Ni2AsI (R3m)

This crystal was derived from Zn2AsI (R3m; itself made from ZnTe by substitution) by replacing Zn by Cd, then replacing Cd by Ni.

How was it computed?
Structure relaxed by PBEsol in the program VASP. Relaxed separately: the machine-learned potential PET-OMat-S.

Computing times, on virtual CPUs of a shared server
Method | k-points | One run
PBEsol (VASP) | 9×9×9 | not given
MS2 (GPAW) | 9×9×9 | 21 min on 6 CPUs
PET-OMat-S | n/a | under 1 s on 1 CPU
One run is the wall time to compute the 4-atom cell from scratch, at fixed geometry with those k-points, plus any analysis of its bands, orbitals and charges, which differs between methods.

A machine-learned potential finds that this structure, once disturbed, distorts and gains at least 170 meV per atom. The density of states is a broadened average over interpolated bands, and can be 20% or more from the value at the Fermi level itself. The properties listed below are for a state with no moment on Ni. The formation energy's elemental references include the I2 molecule. The Fermi velocity is from interpolated bands, which at times puts it 10 to 20% too low.

What does the calculation predict?
Property | PBEsol | PET-OMat-S
Formation energy (eV/atom) | 0.067 | 0.106
Volume per atom (Å³) | 20.31 | 21.25
Density of states at E_F (states/eV per atom) | 0.93 | n/a
Highest phonon at Γ (cm⁻¹) | 274 | 262
Mean Fermi velocity (10⁵ m/s) | 4.0 | n/a

It has no band gap in PBEsol, and the states at the Fermi level are mainly Ni d.

What is known of its stability?
At 0 K, PBEsol finds a vibration that is very soft or unstable. In PBEsol it is unstable against its elements.

Where are the atoms?
Trigonal, R3m (No. 160, hexagonal axes), with a = 3.855 Å, c = 18.941 Å
Ni 3a (0, 0, 0.7407), 3a (0, 0, 0.2590)
As 3a (0, 0, 0.6232)
I 3a (0, 0, 0.1270)